Relaxed structures: Ti2AlC

In Ti2AlC, one C atom in 8 was replaced by F, Cl or Ge. All runs used one cell of 32 atoms, in which the atoms and the lattice relaxed.

F substituting for C in Ti2AlC (P63/mmc), 1 in 8, relaxed in r2SCAN:
{"group": "P-3m1", "cell": {"a": 6.098, "c": 13.71}, "sites": [["Al", "2d", "1/3", "2/3", 0.7481], ["Al", "6i", 0.1664, 0.3328, 0.2499], ["C", "1b", 0, 0, 0.5], ["C", "3e", 0, 0.5, 0], ["C", "3f", 0, 0.5, 0.5], ["F", "1a", 0, 0, 0], ["Ti", "2d", "1/3", "2/3", 0.0852], ["Ti", "2d", "1/3", "2/3", 0.416], ["Ti", "6i", 0.1665, 0.3329, 0.584], ["Ti", "6i", 0.1754, 0.3508, 0.9118]]}

F substituting for C in Ti2AlC (P63/mmc), 1 in 8, relaxed in PBEsol:
{"group": "P-3m1", "cell": {"a": 6.063, "c": 13.631}, "sites": [["Al", "2d", "1/3", "2/3", 0.7482], ["Al", "6i", 0.1665, 0.333, 0.2501], ["C", "1b", 0, 0, 0.5], ["C", "3e", 0, 0.5, 0], ["C", "3f", 0, 0.5, 0.5], ["F", "1a", 0, 0, 0], ["Ti", "2d", "1/3", "2/3", 0.0851], ["Ti", "2d", "1/3", "2/3", 0.4163], ["Ti", "6i", 0.1665, 0.3329, 0.5838], ["Ti", "6i", 0.175, 0.3499, 0.9124]]}

F substituting for C in Ti2AlC (P63/mmc), 1 in 8, relaxed in HSE06:
{"group": "P-3m1", "cell": {"a": 6.086, "c": 13.613}, "sites": [["Al", "2d", "1/3", "2/3", 0.7481], ["Al", "6i", 0.1663, 0.3326, 0.2497], ["C", "1b", 0, 0, 0.5], ["C", "3e", 0, 0.5, 0], ["C", "3f", 0, 0.5, 0.5], ["F", "1a", 0, 0, 0], ["Ti", "2d", "1/3", "2/3", 0.0846], ["Ti", "2d", "1/3", "2/3", 0.4163], ["Ti", "6i", 0.1665, 0.3329, 0.5837], ["Ti", "6i", 0.176, 0.3519, 0.9125]]}

F substituting for C in Ti2AlC (P63/mmc), 1 in 8, relaxed in HISS:
{"group": "P-3m1", "cell": {"a": 6.054, "c": 13.596}, "sites": [["Al", "2d", "1/3", "2/3", 0.7479], ["Al", "6i", 0.1663, 0.3327, 0.2496], ["C", "1b", 0, 0, 0.5], ["C", "3e", 0, 0.5, 0], ["C", "3f", 0, 0.5, 0.5], ["F", "1a", 0, 0, 0], ["Ti", "2d", "1/3", "2/3", 0.0848], ["Ti", "2d", "1/3", "2/3", 0.4162], ["Ti", "6i", 0.1665, 0.3329, 0.5838], ["Ti", "6i", 0.176, 0.352, 0.9122]]}

Cl substituting for C in Ti2AlC (P63/mmc), 1 in 8, relaxed in r2SCAN:
{"group": "P-3m1", "cell": {"a": 6.149, "c": 13.764}, "sites": [["Al", "2d", "1/3", "2/3", 0.7448], ["Al", "6i", 0.1687, 0.3374, 0.2514], ["C", "1b", 0, 0, 0.5], ["C", "3e", 0, 0.5, 0], ["C", "3f", 0, 0.5, 0.5], ["Cl", "1a", 0, 0, 0], ["Ti", "2d", "1/3", "2/3", 0.0853], ["Ti", "2d", "1/3", "2/3", 0.4172], ["Ti", "6i", 0.1663, 0.3326, 0.5834], ["Ti", "6i", 0.1794, 0.3589, 0.9093]]}

Cl substituting for C in Ti2AlC (P63/mmc), 1 in 8, relaxed in PBEsol:
{"group": "P-3m1", "cell": {"a": 6.113, "c": 13.68}, "sites": [["Al", "2d", "1/3", "2/3", 0.7448], ["Al", "6i", 0.1684, 0.3368, 0.2515], ["C", "1b", 0, 0, 0.5], ["C", "3e", 0, 0.5, 0], ["C", "3f", 0, 0.5, 0.5], ["Cl", "1a", 0, 0, 0], ["Ti", "2d", "1/3", "2/3", 0.0853], ["Ti", "2d", "1/3", "2/3", 0.4173], ["Ti", "6i", 0.1663, 0.3326, 0.5832], ["Ti", "6i", 0.179, 0.358, 0.91]]}

Cl substituting for C in Ti2AlC (P63/mmc), 1 in 8, relaxed in HSE06:
{"group": "P-3m1", "cell": {"a": 6.118, "c": 13.722}, "sites": [["Al", "2d", "1/3", "2/3", 0.7448], ["Al", "6i", 0.1686, 0.3372, 0.2514], ["C", "1b", 0, 0, 0.5], ["C", "3e", 0, 0.5, 0], ["C", "3f", 0, 0.5, 0.5], ["Cl", "1a", 0, 0, 0], ["Ti", "2d", "1/3", "2/3", 0.0854], ["Ti", "2d", "1/3", "2/3", 0.4173], ["Ti", "6i", 0.1662, 0.3325, 0.5832], ["Ti", "6i", 0.1795, 0.359, 0.9098]]}

Cl substituting for C in Ti2AlC (P63/mmc), 1 in 8, relaxed in HISS:
{"group": "P-3m1", "cell": {"a": 6.09, "c": 13.691}, "sites": [["Al", "2d", "1/3", "2/3", 0.7449], ["Al", "6i", 0.1686, 0.3372, 0.2512], ["C", "1b", 0, 0, 0.5], ["C", "3e", 0, 0.5, 0], ["C", "3f", 0, 0.5, 0.5], ["Cl", "1a", 0, 0, 0], ["Ti", "2d", "1/3", "2/3", 0.0855], ["Ti", "2d", "1/3", "2/3", 0.4172], ["Ti", "6i", 0.1662, 0.3324, 0.5833], ["Ti", "6i", 0.1795, 0.359, 0.9096]]}

Ge substituting for C in Ti2AlC (P63/mmc), 1 in 8, relaxed in r2SCAN:
{"group": "P-3m1", "cell": {"a": 6.217, "c": 13.765}, "sites": [["Al", "2d", "1/3", "2/3", 0.7417], ["Al", "6i", 0.1702, 0.3404, 0.2516], ["C", "1b", 0, 0, 0.5], ["C", "3e", 0, 0.5, 0], ["C", "3f", 0, 0.5, 0.5], ["Ge", "1a", 0, 0, 0], ["Ti", "2d", "1/3", "2/3", 0.0825], ["Ti", "2d", "1/3", "2/3", 0.4183], ["Ti", "6i", 0.1663, 0.3326, 0.5826], ["Ti", "6i", 0.1833, 0.3665, 0.9089]]}

Ge substituting for C in Ti2AlC (P63/mmc), 1 in 8, relaxed in PBEsol:
{"group": "P-3m1", "cell": {"a": 6.18, "c": 13.681}, "sites": [["Al", "2d", "1/3", "2/3", 0.7413], ["Al", "6i", 0.1695, 0.3389, 0.2516], ["C", "1b", 0, 0, 0.5], ["C", "3e", 0, 0.5, 0], ["C", "3f", 0, 0.5, 0.5], ["Ge", "1a", 0, 0, 0], ["Ti", "2d", "1/3", "2/3", 0.0823], ["Ti", "2d", "1/3", "2/3", 0.4184], ["Ti", "6i", 0.1663, 0.3326, 0.5823], ["Ti", "6i", 0.1838, 0.3675, 0.909]]}

Ge substituting for C in Ti2AlC (P63/mmc), 1 in 8, relaxed in HSE06:
{"group": "P-3m1", "cell": {"a": 6.195, "c": 13.711}, "sites": [["Al", "2d", "1/3", "2/3", 0.7416], ["Al", "6i", 0.1695, 0.339, 0.2516], ["C", "1b", 0, 0, 0.5], ["C", "3e", 0, 0.5, 0], ["C", "3f", 0, 0.5, 0.5], ["Ge", "1a", 0, 0, 0], ["Ti", "2d", "1/3", "2/3", 0.0824], ["Ti", "2d", "1/3", "2/3", 0.4186], ["Ti", "6i", 0.1663, 0.3325, 0.5822], ["Ti", "6i", 0.1836, 0.3672, 0.9095]]}

Ge substituting for C in Ti2AlC (P63/mmc), 1 in 8, relaxed in HISS:
{"group": "P-3m1", "cell": {"a": 6.168, "c": 13.673}, "sites": [["Al", "2d", "1/3", "2/3", 0.7417], ["Al", "6i", 0.1695, 0.339, 0.2515], ["C", "1b", 0, 0, 0.5], ["C", "3e", 0, 0.5, 0], ["C", "3f", 0, 0.5, 0.5], ["Ge", "1a", 0, 0, 0], ["Ti", "2d", "1/3", "2/3", 0.0825], ["Ti", "2d", "1/3", "2/3", 0.4185], ["Ti", "6i", 0.1663, 0.3325, 0.5822], ["Ti", "6i", 0.1832, 0.3664, 0.9095]]}
